Relaxed structures: YScAl2O6

In YScAl2O6, every Al atom was replaced by Ti, Ga or La. Each began in the structure of YScAl2O6, and the atoms and the lattice relaxed within its symmetry.

YScGa2O6 (P21/c), held on the lattice of YScAl2O6, relaxed in PBEsol (VASP):
{"group": "P2_1/c", "cell": {"a": 5.172, "b": 5.197, "c": 9.747, "beta": 120.32}, "sites": [["Ga", "4e", 0.2684, 0.0077, 0.2525], ["O", "4e", 0.0453, 0.1626, 0.9088], ["O", "4e", 0.2605, 0.6438, 0.9188], ["O", "4e", 0.3771, 0.1466, 0.7392], ["Sc", "2c", 0, 0, 0.5], ["Y", "2b", 0.5, 0, 0]]}
